Relaxed structures: Ca8N4Se

In Ca8N4Se, a fraction x of the Ca atoms was replaced by Sr. Every composition used one cell of 13 atoms with 8 of these sites, and the atoms and the lattice relaxed.

Ca8N4Se (F-43m), relaxed in PBEsol:
{"group": "F-43m", "cell": {"a": 10.529}, "sites": [["Ca", "16e", 0.1081, 0.1081, 0.6081], ["Ca", "16e", 0.1465, 0.1465, 0.1465], ["N", "16e", 0.1238, 0.1238, 0.3762], ["Se", "4a", 0, 0, 0]]}

Ca8N4Se (F-43m), relaxed in r2SCAN:
{"group": "F-43m", "cell": {"a": 10.618}, "sites": [["Ca", "16e", 0.1078, 0.1078, 0.6078], ["Ca", "16e", 0.1467, 0.1467, 0.1467], ["N", "16e", 0.1241, 0.1241, 0.3759], ["Se", "4a", 0, 0, 0]]}

Ca8N4Se (F-43m), relaxed in r2SCAN+D3(BJ)-ATM:
{"group": "F-43m", "cell": {"a": 10.57}, "sites": [["Ca", "16e", 0.1082, 0.1082, 0.6082], ["Ca", "16e", 0.1467, 0.1467, 0.1467], ["N", "16e", 0.1241, 0.1241, 0.3759], ["Se", "4a", 0, 0, 0]]}

Sr3Ca5N4Se (Cm), relaxed in PBEsol:
{"group": "Cm", "cell": {"a": 12.544, "b": 8.058, "c": 7.536, "beta": 125.94}, "sites": [["Ca", "2a", 0.3619, 0.5, 0.5703], ["Ca", "4b", 0.1016, 0.2993, 0.6103], ["Ca", "4b", 0.1415, 0.3152, 0.1463], ["N", "2a", 0.1198, 0.5, 0.8702], ["N", "2a", 0.1217, 0.5, 0.3844], ["N", "4b", 0.373, 0.2616, 0.3781], ["Se", "2a", 0.0618, 0, 0.0158], ["Sr", "2a", 0.3622, 0, 0.1508], ["Sr", "2a", 0.3629, 0, 0.589], ["Sr", "2a", 0.3776, 0.5, 0.15]]}

Sr3Ca5N4Se (Cm), relaxed in r2SCAN:
{"group": "Cm", "cell": {"a": 12.69, "b": 8.115, "c": 7.621, "beta": 126.01}, "sites": [["Ca", "2a", 0.1382, 0, 0.4309], ["Ca", "4b", 0.3575, 0.1849, 0.8533], ["Ca", "4b", 0.399, 0.1999, 0.3909], ["N", "2a", 0.3777, 0, 0.6167], ["N", "2a", 0.3794, 0, 0.1292], ["N", "4b", 0.1268, 0.2384, 0.6214], ["Se", "2a", 0.4412, 0.5, 0.9844], ["Sr", "2a", 0.1229, 0, 0.849], ["Sr", "2a", 0.136, 0.5, 0.4102], ["Sr", "2a", 0.1379, 0.5, 0.8484]]}

Sr3Ca5N4Se (Cm), relaxed in r2SCAN+D3(BJ)-ATM:
{"group": "Cm", "cell": {"a": 12.621, "b": 8.089, "c": 7.586, "beta": 126.07}, "sites": [["Ca", "2a", 0.138, 0, 0.4305], ["Ca", "4b", 0.3582, 0.1844, 0.8538], ["Ca", "4b", 0.3983, 0.2004, 0.3899], ["N", "2a", 0.3778, 0, 0.6161], ["N", "2a", 0.3796, 0, 0.1293], ["N", "4b", 0.1268, 0.2381, 0.6215], ["Se", "2a", 0.4401, 0.5, 0.9839], ["Sr", "2a", 0.1224, 0, 0.8487], ["Sr", "2a", 0.137, 0.5, 0.4117], ["Sr", "2a", 0.1383, 0.5, 0.8493]]}

Sr5Ca3N4Se (Cm), relaxed in PBEsol:
{"group": "Cm", "cell": {"a": 13.1, "b": 7.631, "c": 8.231, "beta": 128.25}, "sites": [["Ca", "2a", 0.3583, 0.5, 0.5356], ["Ca", "2a", 0.3612, 0.5, 0.1749], ["Ca", "2a", 0.4034, 0, 0.2086], ["N", "2a", 0.1282, 0.5, 0.3689], ["N", "2a", 0.1302, 0.5, 0.8915], ["N", "4b", 0.3828, 0.2472, 0.3796], ["Se", "2a", 0.426, 0.5, 0.9193], ["Sr", "2a", 0.3914, 0, 0.6033], ["Sr", "4b", 0.1291, 0.2775, 0.1278], ["Sr", "4b", 0.1388, 0.2843, 0.6415]]}

Sr5Ca3N4Se (Cm), relaxed in r2SCAN:
{"group": "Cm", "cell": {"a": 13.238, "b": 7.713, "c": 8.283, "beta": 128.01}, "sites": [["Ca", "2a", 0.3567, 0.5, 0.5342], ["Ca", "2a", 0.3598, 0.5, 0.173], ["Ca", "2a", 0.4043, 0, 0.2103], ["N", "2a", 0.1278, 0.5, 0.3691], ["N", "2a", 0.1302, 0.5, 0.8915], ["N", "4b", 0.382, 0.2481, 0.3787], ["Se", "2a", 0.4292, 0.5, 0.922], ["Sr", "2a", 0.3925, 0, 0.6044], ["Sr", "4b", 0.1299, 0.2784, 0.1286], ["Sr", "4b", 0.1378, 0.2848, 0.6405]]}

Sr5Ca3N4Se (Cm), relaxed in r2SCAN+D3(BJ)-ATM:
{"group": "Cm", "cell": {"a": 13.177, "b": 7.676, "c": 8.257, "beta": 128.1}, "sites": [["Ca", "2a", 0.3575, 0.5, 0.5345], ["Ca", "2a", 0.3604, 0.5, 0.1741], ["Ca", "2a", 0.4037, 0, 0.2091], ["N", "2a", 0.1279, 0.5, 0.3686], ["N", "2a", 0.1301, 0.5, 0.8916], ["N", "4b", 0.3823, 0.2478, 0.3789], ["Se", "2a", 0.4281, 0.5, 0.921], ["Sr", "2a", 0.3918, 0, 0.6042], ["Sr", "4b", 0.1296, 0.278, 0.1283], ["Sr", "4b", 0.1384, 0.2846, 0.6413]]}

Sr6Ca2N4Se (R3m), relaxed in PBEsol:
{"group": "R3m", "cell": {"a": 7.679, "c": 19.827}, "sites": [["Ca", "3a", 0, 0, 0.1587], ["Ca", "3a", 0, 0, 0.5948], ["N", "3a", 0, 0, 0.3721], ["N", "9b", 0.1698, 0.3395, 0.2067], ["Se", "3a", 0, 0, 0.0251], ["Sr", "9b", 0.0356, 0.5178, 0.1248], ["Sr", "9b", 0.1864, 0.3728, 0.9517]]}

Sr6Ca2N4Se (R3m), relaxed in r2SCAN:
{"group": "R3m", "cell": {"a": 7.76, "c": 20.011}, "sites": [["Ca", "3a", 0, 0, 0.1587], ["Ca", "3a", 0, 0, 0.5942], ["N", "3a", 0, 0, 0.3719], ["N", "9b", 0.1693, 0.3387, 0.2068], ["Se", "3a", 0, 0, 0.0249], ["Sr", "9b", 0.0367, 0.5184, 0.1248], ["Sr", "9b", 0.1868, 0.3737, 0.9517]]}

Sr6Ca2N4Se (R3m), relaxed in r2SCAN+D3(BJ)-ATM:
{"group": "R3m", "cell": {"a": 7.722, "c": 19.938}, "sites": [["Ca", "3a", 0, 0, 0.159], ["Ca", "3a", 0, 0, 0.5945], ["N", "3a", 0, 0, 0.3718], ["N", "9b", 0.1695, 0.3389, 0.2068], ["Se", "3a", 0, 0, 0.0254], ["Sr", "9b", 0.0359, 0.518, 0.1246], ["Sr", "9b", 0.1865, 0.373, 0.9517]]}

Sr8N4Se (F-43m), relaxed in PBEsol:
{"group": "F-43m", "cell": {"a": 11.268}, "sites": [["N", "16e", 0.1232, 0.1232, 0.3768], ["Se", "4a", 0, 0, 0], ["Sr", "16e", 0.1086, 0.1086, 0.6086], ["Sr", "16e", 0.1454, 0.1454, 0.1454]]}

Sr8N4Se (F-43m), relaxed in r2SCAN:
{"group": "F-43m", "cell": {"a": 11.389}, "sites": [["N", "16e", 0.1236, 0.1236, 0.3764], ["Se", "4a", 0, 0, 0], ["Sr", "16e", 0.1081, 0.1081, 0.6081], ["Sr", "16e", 0.1456, 0.1456, 0.1456]]}

Sr8N4Se (F-43m), relaxed in r2SCAN+D3(BJ)-ATM:
{"group": "F-43m", "cell": {"a": 11.34}, "sites": [["N", "16e", 0.1236, 0.1236, 0.3764], ["Se", "4a", 0, 0, 0], ["Sr", "16e", 0.1085, 0.1085, 0.6085], ["Sr", "16e", 0.1456, 0.1456, 0.1456]]}
